Relaxed structures: CoPt3

Films of CoPt3 with (111) faces were cut to different thicknesses. Each has the bulk's composition, and bare surfaces. The in-plane lattice was held at the bulk's, and all atoms relaxed.

The (111) surface of CoPt3 (Pm-3m), 4.4 Å film, spin-polarized, relaxed in r2SCAN:
8
Lattice="5.4729 0 0 -2.7364 4.7396 0 0 0 15.2116" pbc="T T F"
Pt 0 1.606 6.481
Pt -1.345 3.937 6.481
Pt 1.345 3.937 6.481
Co 2.736 1.58 6.595
Co 0 3.16 8.617
Pt 1.391 0.803 8.731
Pt 4.082 0.803 8.731
Pt 2.736 3.133 8.731

The (111) surface of CoPt3 (Pm-3m), 4.4 Å film, spin-polarized, relaxed in PBEsol:
8
Lattice="5.4173 0 0 -2.7086 4.6915 0 0 0 15.2116" pbc="T T F"
Pt 0 1.587 6.487
Pt -1.334 3.898 6.487
Pt 1.334 3.898 6.487
Co 2.709 1.564 6.625
Co 0 3.128 8.587
Pt 1.374 0.793 8.725
Pt 4.043 0.793 8.725
Pt 2.709 3.105 8.725

The (111) surface of CoPt3 (Pm-3m), 6.6 Å film, spin-polarized, relaxed in r2SCAN:
12
Lattice="5.4729 0 0 -2.7364 4.7396 0 0 0 17.4232" pbc="T T F"
Pt 0 1.612 6.498
Co 2.736 1.58 6.514
Pt -1.341 3.934 6.498
Pt 1.341 3.934 6.498
Pt 1.368 0.79 8.712
Pt 4.105 0.79 8.712
Co 0 3.16 8.712
Pt 2.736 3.16 8.712
Co 0 0 10.909
Pt -1.341 2.386 10.925
Pt 1.341 2.386 10.925
Pt 0 4.708 10.925

The (111) surface of CoPt3 (Pm-3m), 6.6 Å film, spin-polarized, relaxed in PBEsol:
12
Lattice="5.4173 0 0 -2.7086 4.6915 0 0 0 17.4232" pbc="T T F"
Pt 0 1.591 6.507
Pt -1.33 3.896 6.507
Pt 1.33 3.896 6.507
Co 2.709 1.564 6.567
Pt 1.354 0.782 8.712
Pt 4.063 0.782 8.712
Co 0 3.128 8.712
Pt 2.709 3.128 8.712
Co 0 0 10.857
Pt -1.33 2.36 10.916
Pt 1.33 2.36 10.916
Pt 0 4.664 10.916

The (111) surface of CoPt3 (Pm-3m), 8.8 Å film, spin-polarized, relaxed in r2SCAN:
16
Lattice="5.4729 0 0 -2.7364 4.7396 0 0 0 19.6348" pbc="T T F"
Pt 0 1.6 6.486
Co 2.736 1.58 6.531
Pt -1.351 3.94 6.486
Pt 1.351 3.94 6.486
Co 0 3.16 8.635
Pt 1.365 0.788 8.725
Pt 4.108 0.788 8.725
Pt 2.736 3.163 8.725
Pt -1.365 2.372 10.91
Pt 1.365 2.372 10.91
Pt 0 4.736 10.91
Co 0 0 11
Pt 0 1.56 13.149
Co 2.736 1.58 13.104
Pt -1.385 3.96 13.149
Pt 1.385 3.96 13.149

The (111) surface of CoPt3 (Pm-3m), 8.8 Å film, spin-polarized, relaxed in PBEsol:
16
Lattice="5.4173 0 0 -2.7086 4.6915 0 0 0 19.6348" pbc="T T F"
Pt 0 1.581 6.506
Pt -1.339 3.901 6.506
Pt 1.339 3.901 6.506
Co 2.709 1.564 6.582
Pt 1.351 0.78 8.727
Pt 4.066 0.78 8.727
Co 0 3.128 8.652
Pt 2.709 3.131 8.727
Pt -1.351 2.348 10.908
Pt 1.351 2.348 10.908
Pt 0 4.688 10.908
Co 0 0 10.983
Pt 0 1.547 13.128
Co 2.709 1.564 13.053
Pt -1.369 3.918 13.128
Pt 1.369 3.918 13.128

The (111) surface of CoPt3 (Pm-3m), 11.1 Å film, spin-polarized, relaxed in r2SCAN:
20
Lattice="5.4729 0 0 -2.7364 4.7396 0 0 0 21.8464" pbc="T T F"
Pt 0 1.6 6.468
Co 2.736 1.58 6.535
Pt -1.351 3.94 6.468
Pt 1.351 3.94 6.468
Co 0 3.16 8.616
Pt 1.365 0.788 8.725
Pt 4.108 0.788 8.725
Pt 2.736 3.164 8.725
Co 0 0 10.923
Pt 2.736 0 10.923
Pt -1.368 2.37 10.923
Pt 1.368 2.37 10.923
Pt 0 1.576 13.122
Pt -1.372 3.952 13.122
Pt 1.372 3.952 13.122
Co 2.736 1.58 13.23
Co 0 3.16 15.312
Pt 1.386 0.8 15.378
Pt 4.087 0.8 15.378
Pt 2.736 3.139 15.378

The (111) surface of CoPt3 (Pm-3m), 11.1 Å film, spin-polarized, relaxed in PBEsol:
20
Lattice="5.4173 0 0 -2.7086 4.6915 0 0 0 21.8464" pbc="T T F"
Pt 0 1.583 6.503
Pt -1.337 3.9 6.503
Pt 1.337 3.9 6.503
Co 2.709 1.564 6.593
Co 0 3.128 8.649
Pt 1.352 0.78 8.732
Pt 4.066 0.78 8.732
Pt 2.709 3.131 8.732
Co 0 0 10.923
Pt 2.709 0 10.923
Pt -1.354 2.346 10.923
Pt 1.354 2.346 10.923
Pt 0 1.561 13.115
Pt -1.357 3.911 13.115
Pt 1.357 3.911 13.115
Co 2.709 1.564 13.197
Pt 1.371 0.792 15.343
Pt 4.046 0.792 15.343
Co 0 3.128 15.254
Pt 2.709 3.108 15.343
